Computed properties of CaZn3Pd2 (Cmmm)

This crystal was modelled from CaPd5 (P6/mmm) by replacing 60% of the Pd by Zn in an ordered pattern.

PBE: plane-wave DFT (VASP), gave the structure
PET-OMat-S: machine-learned potential, relaxed for itself

Computing times, on virtual CPUs of a shared server
Method | k-points | One run
PBE (VASP) | 9×9×9 | 3.6 min on 1 CPU
PET-OMat-S | n/a | under 1 s on 1 CPU
One run is the wall time to compute the 6-atom cell from scratch, at fixed geometry with those k-points, plus any analysis of its bands, orbitals and charges, which differs between methods.

The density of states is a broadened average over interpolated bands, and can be 20% or more from the value at the Fermi level itself.

Property | PBE | PET-OMat-S
Formation energy (eV/atom) | −0.538 | −0.555
Volume per atom (Å³) | 17.87 | 17.89
Bulk modulus (GPa) | n/a | 84
Density of states within 0.4 eV of E_F (states/eV per atom) | 0.40 | n/a

It has no band gap in PBE.

At 0 K, PET-OMat-S finds no imaginary vibration in a supercell of 48 atoms. Its PBE energy of mixing from CaPd5 and CaZn5 in the P6/mmm structure is −258 meV/atom.

The crystal is orthorhombic, Cmmm (No. 65), with a = 5.629 Å, b = 9.155 Å, c = 4.161 Å. Its sites are Ca 2a (0, 0, 0); Zn 4i (0, 0.331, 0), 2c (0, 1/2, 1/2); Pd 4f (1/4, 1/4, 1/2).